Computed properties of SnGeSi6O16 (Fmmm)

This crystal was derived from GeSi3O8 (Pmmm; itself made from SiO2 by substitution) by replacing 50% of the Ge by Sn in an ordered pattern.

Structure relaxed by PBE in the program Quantum ESPRESSO. Also run on that structure: the hybrid HSE06@PBE (GPAW). Relaxed separately: the machine-learned potential SevenNet-l3i5.

Computing times, on virtual CPUs of a shared server
Method | k-points | One run
PBE (Quantum ESPRESSO) | 4×4×4 | 9.8 min on 8 CPUs
r2SCAN (VASP) | 4×4×4 | not given
HSE06@PBE (GPAW) | 3×3×3 | not given
SevenNet-l3i5 | n/a | 2.5 s on 1 CPU
One run is the wall time to compute the 24-atom cell from scratch, at fixed geometry with those k-points, plus any analysis of its bands, orbitals and charges, which differs between methods.

The crystal is orthorhombic (Fmmm). Its primitive cell in extended XYZ format, in Å:
24
Lattice="-5.5807 0 0 2.7904 0 6.1146 -2.7904 6.1813 0" pbc="T T T"
O 0 0 1.889
O -2.79 0 1.889
O -4.186 4.281 3
O -1.395 4.281 3.114
O 0 0 4.226
O -2.79 0 4.226
O -4.186 1.9 3
O -1.395 1.9 3.114
O 0.095 3.091 4.814
O -2.885 3.091 4.814
O -4.186 1.064 0
O -1.395 1.162 0
O -5.676 3.091 1.301
O -2.695 3.091 1.301
O -4.186 5.117 0
O -6.976 5.019 0
Si 1.395 0 3.057
Si -1.395 0 3.057
Si 0 0 0
Si -2.79 0 0
Si 0 3.091 3.057
Si -2.79 3.091 3.057
Sn -4.186 3.091 0
Ge -1.395 3.091 0

Band gap (eV): PBE gives 3.32, HSE06@PBE gives 5.30
Formation energy (eV/atom): PBE gives −2.233, SevenNet-l3i5 gives −2.264
Volume per atom (Å³): PBE gives 8.79, SevenNet-l3i5 gives 8.79
Bulk modulus (GPa): SevenNet-l3i5 gives 266
Harmonic-mean electron mass (m_e): PBE gives 0.374
Harmonic-mean hole mass (m_e): PBE gives 1.37

In PBE the gap is direct in this ordered cell; the valence edge is mainly O p; the conduction edge is mainly O s and Si s.

At 0 K, SevenNet-l3i5 finds no imaginary vibration at the zone centre.